Relaxed structures: BaAlGe

In BaAlGe, every Ba atom was replaced by Ca, Sr or Eu. Each began in the structure of BaAlGe, and the atoms and the lattice relaxed within its symmetry.

BaAlGe (P-6m2), relaxed in LDA (Quantum ESPRESSO):
{"group": "P-6m2", "cell": {"a": 4.29, "c": 5.023}, "sites": [["Al", "1f", "2/3", "1/3", 0.5], ["Ba", "1a", 0, 0, 0], ["Ge", "1d", "1/3", "2/3", 0.5]]}

SrAlGe (P-6m2), relaxed in LDA (Quantum ESPRESSO):
{"group": "P-6m2", "cell": {"a": 4.241, "c": 4.586}, "sites": [["Al", "1f", "2/3", "1/3", 0.5], ["Ge", "1d", "1/3", "2/3", 0.5], ["Sr", "1a", 0, 0, 0]]}

EuAlGe (P-6m2), spin-polarized, unstable to distortion according to a learned potential, relaxed in PBEsol (our DFT code):
{"group": "P-6m2", "cell": {"a": 4.247, "c": 4.264}, "sites": [["Al", "1f", "2/3", "1/3", 0.5], ["Eu", "1a", 0, 0, 0], ["Ge", "1d", "1/3", "2/3", 0.5]]}

EuAlGe (P-6m2), spin-polarized, unstable to distortion according to a learned potential, relaxed in r2SCAN (our DFT code):
{"group": "P-6m2", "cell": {"a": 4.26, "c": 4.482}, "sites": [["Al", "1f", "2/3", "1/3", 0.5], ["Eu", "1a", 0, 0, 0], ["Ge", "1d", "1/3", "2/3", 0.5]]}

SrAlGe (P-6m2), held on the lattice of BaAlGe, relaxed in PBEsol (our DFT code):
{"group": "P-6m2", "cell": {"a": 4.335, "c": 5.066}, "sites": [["Al", "1f", "2/3", "1/3", 0.5], ["Ge", "1d", "1/3", "2/3", 0.5], ["Sr", "1a", 0, 0, 0]]}

SrAlGe (P-6m2), held on the lattice of BaAlGe, relaxed in r2SCAN (our DFT code):
{"group": "P-6m2", "cell": {"a": 4.353, "c": 5.208}, "sites": [["Al", "1f", "2/3", "1/3", 0.5], ["Ge", "1d", "1/3", "2/3", 0.5], ["Sr", "1a", 0, 0, 0]]}
